Relaxed structures: CrTaO4

Biaxial strain was applied to CrTaO4 in the (001) plane. Positive strain is tensile. Indices refer to the conventional cell of the ordered crystal (Cmmm). On the tetragonal axes of the simpler crystal in which Ta and Cr aren't told apart, (001) is of the type {001}. The atoms and the rest of the lattice relaxed, so that the only stress is the imposed one.

CrTaO4 (Cmmm), -1% biaxial strain in the (001) plane, spin-polarized, relaxed in PBE (VASP):
{"group": "Cmmm", "cell": {"a": 6.454, "b": 6.574, "c": 3.094}, "sites": [["Cr", "2c", 0, 0.5, 0.5], ["O", "4g", 0.1945, 0.5, 0], ["O", "4j", 0, 0.1957, 0.5], ["Ta", "2a", 0, 0, 0]]}

CrTaO4 (Cmmm), -2% biaxial strain in the (001) plane, spin-polarized, relaxed in PBE (VASP):
{"group": "Cmmm", "cell": {"a": 6.389, "b": 6.507, "c": 3.113}, "sites": [["Cr", "2c", 0, 0.5, 0.5], ["O", "4g", 0.1933, 0.5, 0], ["O", "4j", 0, 0.1958, 0.5], ["Ta", "2a", 0, 0, 0]]}

CrTaO4 (Cmmm), -3% biaxial strain in the (001) plane, spin-polarized, relaxed in PBE (VASP):
{"group": "Cmmm", "cell": {"a": 6.324, "b": 6.441, "c": 3.134}, "sites": [["Cr", "2c", 0, 0.5, 0.5], ["O", "4g", 0.192, 0.5, 0], ["O", "4j", 0, 0.1957, 0.5], ["Ta", "2a", 0, 0, 0]]}

CrTaO4 (Cmmm), -3% biaxial strain in the (001) plane, other dimensions held, spin-polarized, relaxed in PBE (VASP):
{"group": "Cmmm", "cell": {"a": 6.324, "b": 6.441, "c": 3.074}, "sites": [["Cr", "2c", 0, 0.5, 0.5], ["O", "4g", 0.1926, 0.5, 0], ["O", "4j", 0, 0.1975, 0.5], ["Ta", "2a", 0, 0, 0]]}
